Relaxed structures: Sn4Ge4SSe7

In Sn4Ge4SSe7, one Se atom in 14 (site 5 of 5) was replaced by Br or Te. All runs used one cell of 32 atoms, in which the atoms and the lattice relaxed.

Sn4Ge4SSe7 (Pm), relaxed in r2SCAN+rVV10:
{"group": "Pm", "cell": {"a": 4.567, "b": 7.864, "c": 11.147, "beta": 90.1}, "sites": [["Ge", "1a", 0.1263, 0, 0.1254], ["Ge", "1b", 0.1252, 0.5, 0.1262], ["Ge", "2c", 0.6285, 0.2502, 0.3731], ["S", "1b", 0.4976, 0.5, 0.8506], ["Se", "1a", 0.4842, 0, 0.8573], ["Se", "1a", 0.9915, 0, 0.3481], ["Se", "1b", 0.9919, 0.5, 0.3486], ["Se", "2c", 0.4897, 0.2504, 0.1501], ["Se", "2c", 0.989, 0.2512, 0.6451], ["Sn", "1a", 0.3965, 0, 0.6128], ["Sn", "1b", 0.4048, 0.5, 0.6168], ["Sn", "2c", 0.8837, 0.2572, 0.8888]]}

Sn4Ge4SSe7 (Pm), relaxed in rVV10:
{"group": "Pm", "cell": {"a": 4.561, "b": 8.119, "c": 11.453, "beta": 90.18}, "sites": [["Ge", "1a", 0.1303, 0, 0.1278], ["Ge", "1b", 0.1303, 0.5, 0.128], ["Ge", "2c", 0.6338, 0.2502, 0.3711], ["S", "1b", 0.4817, 0.5, 0.852], ["Se", "1a", 0.0064, 0, 0.3508], ["Se", "1a", 0.4698, 0, 0.86], ["Se", "1b", 0.0071, 0.5, 0.3504], ["Se", "2c", 0.5038, 0.2502, 0.1479], ["Se", "2c", 0.9735, 0.2509, 0.6427], ["Sn", "1a", 0.3934, 0, 0.6159], ["Sn", "1b", 0.4001, 0.5, 0.6193], ["Sn", "2c", 0.8794, 0.2581, 0.8863]]}

Br substituting for Se (site 5 of 5) in Sn4Ge4SSe7 (Pm), 1 in 14, relaxed in r2SCAN+rVV10:
32
Lattice="9.0541 0 -0.0029 -4.527 -7.8427 0.0015 -4.5239 0 -11.2194" pbc="T T T"
Ge -3.599 0 -10.476
Ge -3.971 -3.925 -9.804
Ge 0.556 -3.918 -9.806
Ge 0.55 0 -9.737
Se -6.74 -5.814 -9.578
Se -2.213 -2.029 -9.58
Se -2.311 -5.874 -9.486
Se 2.216 -1.969 -9.487
Se -4.563 -3.952 -7.267
Se -0.036 -3.891 -7.268
Se -0.038 0 -7.253
Br 4.418 0 -7.301
Ge 2.775 -5.909 -7.058
Ge -1.752 -1.934 -7.057
Ge -1.822 -5.693 -6.98
Ge 2.705 -2.149 -6.981
Sn 1.784 0 -4.382
Sn -2.677 -3.904 -4.285
Sn 1.85 -3.938 -4.287
Sn 6.324 0 -4.329
Se -0.098 -5.877 -3.951
Se 4.429 -1.966 -3.953
Se -4.599 -5.872 -3.947
Se -0.072 -1.97 -3.948
S -2.29 -3.921 -1.653
S 2.237 -3.922 -1.654
Se 6.658 0 -1.59
Se 2.272 0 -1.507
Sn 3.969 -5.823 -1.252
Sn -0.558 -2.02 -1.25
Sn -0.414 -5.757 -1.214
Sn 4.113 -2.086 -1.216

Br substituting for Se (site 5 of 5) in Sn4Ge4SSe7 (Pm), 1 in 14, relaxed in rVV10:
32
Lattice="9.129 0 -0.0406 -4.5645 -8.1181 0.0203 -4.5147 0 -11.4482" pbc="T T T"
Ge -3.583 0 -10.574
Ge -3.91 -4.062 -10.011
Ge 0.655 -4.056 -10.031
Ge 0.655 0 -9.961
Se -6.696 -6.043 -9.757
Se -2.131 -2.076 -9.777
Se 2.361 -2.042 -9.75
Se -2.203 -6.076 -9.73
Br 4.565 0 -7.481
Se -4.476 -4.099 -7.414
Se 0.088 -4.019 -7.434
Se 0.101 0 -7.396
Ge -6.213 -6.122 -7.167
Ge -1.733 -5.897 -7.173
Ge 2.831 -2.221 -7.193
Ge -1.648 -1.996 -7.188
Sn 1.742 0 -4.466
Sn 1.806 -4.075 -4.358
Sn 6.333 0 -4.419
Sn -2.759 -4.043 -4.338
Se -0.17 -6.09 -4.064
Se -0.152 -2.037 -4.069
Se 4.394 -2.028 -4.084
Se -4.717 -6.081 -4.049
S -2.381 -4.058 -1.65
S 2.184 -4.06 -1.671
Se 6.658 0 -1.614
Se 2.205 0 -1.524
Sn -0.479 -5.969 -1.266
Sn 3.973 -6.021 -1.311
Sn -0.591 -2.097 -1.291
Sn 4.086 -2.149 -1.286

Te substituting for Se (site 5 of 5) in Sn4Ge4SSe7 (Pm), 1 in 14, relaxed in r2SCAN+rVV10:
32
Lattice="9.1523 0 -0.0181 -4.5761 -7.9028 0.009 -4.5534 0 -11.2097" pbc="T T T"
Ge -3.889 0 -9.931
Ge 0.579 -3.956 -9.817
Ge -3.997 -3.947 -9.808
Ge 0.576 0 -9.795
Se -6.859 -5.902 -9.562
Se -2.283 -2.001 -9.571
Se -2.351 -5.913 -9.531
Se 2.226 -1.989 -9.54
Se -4.615 -3.963 -7.317
Se -0.039 -3.94 -7.326
Se -0.038 0 -7.311
Te 4.593 0 -7.274
Ge -6.273 -5.934 -7.068
Ge 2.805 -2.089 -7.055
Ge -1.696 -1.969 -7.077
Ge -1.771 -5.814 -7.046
Sn 1.866 -3.954 -4.273
Sn -2.711 -3.948 -4.264
Sn 1.819 0 -4.324
Sn 6.406 0 -4.294
Se -4.607 -5.916 -3.951
Se -0.036 -5.912 -3.95
Se -0.03 -1.987 -3.96
Se 4.54 -1.99 -3.959
S 2.296 -3.954 -1.67
S -2.28 -3.949 -1.661
Se 2.245 0 -1.601
Se 6.807 0 -1.572
Sn 4.055 -5.869 -1.254
Sn 4.061 -2.039 -1.251
Sn -0.515 -5.863 -1.242
Sn -0.521 -2.034 -1.245

Te substituting for Se (site 5 of 5) in Sn4Ge4SSe7 (Pm), 1 in 14, relaxed in rVV10:
32
Lattice="9.1303 0 -0.022 -4.5652 -8.1622 0.011 -4.5383 0 -11.5093" pbc="T T T"
Ge -3.867 0 -10.158
Ge 0.605 -4.088 -10.06
Ge -3.96 -4.074 -10.049
Ge 0.601 0 -10.031
Se -6.777 -6.105 -9.833
Se -2.273 -6.106 -9.812
Se -2.212 -2.057 -9.844
Se 2.292 -2.056 -9.823
Se -4.53 -4.089 -7.492
Se 0.036 -4.073 -7.503
Se 0.04 0 -7.473
Te 4.635 0 -7.435
Ge -6.225 -6.129 -7.268
Ge -1.748 -6.001 -7.257
Ge 2.817 -2.161 -7.268
Ge -1.66 -2.033 -7.279
Sn -2.724 -4.08 -4.357
Sn 1.842 -4.083 -4.368
Sn 1.803 0 -4.417
Sn 6.392 0 -4.36
Se -4.671 -6.113 -4.089
Se -0.103 -6.111 -4.092
Se 4.462 -2.051 -4.103
Se -0.106 -2.049 -4.1
S -2.349 -4.079 -1.694
S 2.216 -4.083 -1.705
Se 2.173 0 -1.623
Se 6.725 0 -1.568
Sn -0.53 -6.051 -1.313
Sn 4.028 -6.05 -1.32
Sn -0.537 -2.112 -1.309
Sn 4.035 -2.111 -1.324
